Trigonal SrAl2SnO6 from first principles

This crystal was modelled from BaAl2HfO6 (R32; itself made from LaAlO3 by substitution) by replacing Ba by Sr, then replacing Hf by Sn.

Method
We optimised the atoms and lattice with plane-wave PBE in VASP, keeping the symmetry. We then ran the hybrid HSE06@PBE (GPAW) and MS2 (GPAW) on the result. For comparison we relaxed it with the machine-learned potential MACE-MPA-0.

Computing times, on virtual CPUs of a shared server
Method | k-points | One run
PBE (VASP) | 7×7×7 | not given
MS2 (GPAW) | 7×7×7 | 20 min on 8 CPUs
HSE06@PBE (GPAW) | 4×4×4 | 9.6 min on 4 CPUs
MACE-MPA-0 | n/a | under 1 s on 1 CPU
One run is the wall time to compute the 10-atom cell from scratch, at fixed geometry with those k-points, plus any analysis of its bands, orbitals and charges, which differs between methods.

A machine-learned potential finds that this structure, once disturbed, distorts and gains at least 60 meV per atom.

Properties
Property | Method and value
Band gap (eV) | PBE gives 0.66, HSE06@PBE gives 2.07, MS2 gives 0.91
Formation energy (eV/atom) | PBE gives −2.430, MACE-MPA-0 gives −2.544
Volume per atom (Å³) | PBE gives 10.77, MACE-MPA-0 gives 10.88
Harmonic-mean electron mass (m_e) | PBE gives 0.244

In PBE the gap is nearly direct; the valence edge is mainly O p; the conduction edge is mainly O p and Sn s.

Stability
At 0 K, MACE-MPA-0 finds it unstable, with imaginary vibration at the zone centre (down to 230i cm⁻¹).

Structure
The crystal is trigonal (R32). Its primitive cell in extended XYZ format, in Å:
10
Lattice="2.6587 1.535 4.3987 -2.6587 1.535 4.3987 0 -3.07 4.3987" pbc="T T T"
O 1.627 -0.253 4.399
O -1.032 -1.282 4.399
O -0.595 1.535 4.399
O 1.192 2.065 6.598
O -2.385 0 6.598
O 1.192 -2.065 6.598
Al 0 0 9.991
Al 0 0 3.205
Sr 0 0 6.598
Sn 0 0 0

Sr has 3 O at 2.38 Å; Al has 6 O at 1.86 to 2.03 Å; Sn has 3 O at 2.06 Å.